Crystal record: ZnPd5Al4 (P4/mmm)

ZnPd5Al4 was built from MgPd5Al4 (P4/mmm) by replacing Mg by Zn.

Structure relaxed by r2SCAN in a DFT program. Relaxed separately: PBEsol and the machine-learned potential PET-OMat-S.

Computing times, on virtual CPUs of a shared AMD EPYC server
Method | k-points | One run
r2SCAN | 11×11×2 | 54 s on 1 CPU
PBEsol | 11×11×2 | 39 s on 1 CPU
r2SCAN+rVV10 | 11×11×2 | 30 s on 1 CPU
HSE06 | 10×10×2 | 49 s on 4 CPUs
HISS | 10×10×2 | 49 s on 4 CPUs
PET-OMat-S | n/a | under 1 s on 1 CPU
One run is the wall time to compute the 10-atom cell from scratch, at fixed geometry with those k-points, plus any analysis of its bands, orbitals and charges, which differs between methods.

The resistivity is only the part that phonons cause in a perfect, ordered crystal, by the Boltzmann equation with harmonic phonons and no thermal expansion. In tests, half of 74 compounds measured 1.1 to 2 times r2SCAN's value, or 1.2 to 2.1 times PBEsol's, in part from their defects. A quarter measured more, carbides often several times as much, and a few about a third less than was computed. The mean over directions is the inverse of the mean conductivity, and is near a polycrystal's value.

{"space_group": "P4/mmm (No. 123)", "abc_angstrom": [3.043, 3.043, 15.289], "angles": [90, 90, 90], "sites": [["Zn", "1a", 0, 0, 0], ["Al", "2g", 0, 0, 0.1987], ["Al", "2g", 0, 0, 0.3998], ["Pd", "1d", 0.5, 0.5, 0.5], ["Pd", "2h", 0.5, 0.5, 0.1031], ["Pd", "2h", 0.5, 0.5, 0.3001]]}

Formation energy (eV/atom): r2SCAN gives −0.845, PBEsol gives −0.839, PET-OMat-S gives −0.816
Volume per atom (Å³): r2SCAN gives 14.15, PBEsol gives 14.01, PET-OMat-S gives 14.54
Resistivity from phonons at 300 K (mean over directions), in μΩ cm: r2SCAN gives 8.89, PBEsol gives 9.38
Bulk modulus (GPa): PBEsol gives 169, PET-OMat-S gives 145

It has no band gap in r2SCAN. It has none in HSE06 or HISS either.

At 0 K, r2SCAN finds no imaginary vibration in a supercell of 320 atoms.